Hexagonal PrY7MnIn3 from first principles

The starting structure is that of Y8CoIn3 (P63mc), with the Y on one of its sites replaced by Pr, and Co replaced by Mn.

VASP relaxed the atoms and the lattice in PBE, with PBE PAW potentials (Mn_pv, Y_sv, In_d, Pr_3), a 520 eV cutoff, Gaussian smearing of 0.1 eV and 3×3×4 k-points along the computed cell's own vectors. The spins are collinear and spin–orbit coupling is left out, so no moment has an orbital part. An atom's moment is the part within a sphere round it, so the atoms' moments needn't add up to the cell's. In a test, such moments on V to Ni lay typically 0.2 to 0.4 μB from measured ordered moments. In a test, a search of spin orders like the one below ended with antiparallel spins for three in four known antiferromagnets, and with parallel ones for seven in eight ferromagnets.

Computing times, on virtual CPUs of a shared Intel Xeon server
Method | k-points | Work | Runs | Total CPU time
PBE (VASP) | 3×3×4 | 1 cell of 24 atoms, relaxed | 4 | 6.7 h
A total includes any relaxation, mostly from another method's geometry, and further runs for band edges, spin states, other properties or references, whose cells and meshes can differ.

The 4f electrons of Pr are frozen in the core, as in Pr³⁺, so no computed moment includes theirs. By Hund's rules the free ion has 3.2 μB, from spin and orbit together, and a crystal's field can lower that. The PBE formation energy is against the pure elements, each relaxed by the same method, and has no fitted corrections. In a test on known compounds, such values lay typically 0.05 eV per atom from measured enthalpies, and over 0.18 in one case of ten. It doesn't show whether the crystal is stable against other compounds.

The crystal is hexagonal, P63mc (No. 186), with a = 10.506 Å, c = 7.088 Å. These and the sites are of the conventional cell, and the computed one has 24 atoms.

Element | Site | Position | Spin moment in PBE, without the 4f electrons of Pr (μB)
Mn | 2b | 2/3, 1/3, 0.2173 | 2.43
Y | 6c | 0.0655, 0.5327, 0.4787 | −0.13
Y | 6c | 0.3512, 0.1756, 0.2743 | −0.12
Y | 2b | 1/3, 2/3, 0.0969 | −0.08
In | 6c | 0.1666, 0.3331, 0.2351 | 0.01
Pr | 2a | 0, 0, 0.4937 | −0.02

Property | Method and value
Net spin moment of the 24-atom cell, without the 4f electrons of Pr | PBE gives 2.52 μB
Formation energy | PBE gives −0.273 eV/atom
Volume | PBE gives 28.23 Å³ per atom

In PBE the state given has parallel spins, and no gap or one of under 0.1 eV. Its spins started with sizes of 4 μB on Mn. The crystal was first relaxed from a start with parallel spins, and one other pattern of signs was then tried at that geometry. The first state is the one given. The other had antiparallel spins that cancel, and lay 30 meV per atom of Mn above it. An order that wasn't tried may lie lower. The relaxation kept the symmetry of the atoms and their starting spins. Any distortions of under 0.02 Å were then averaged out.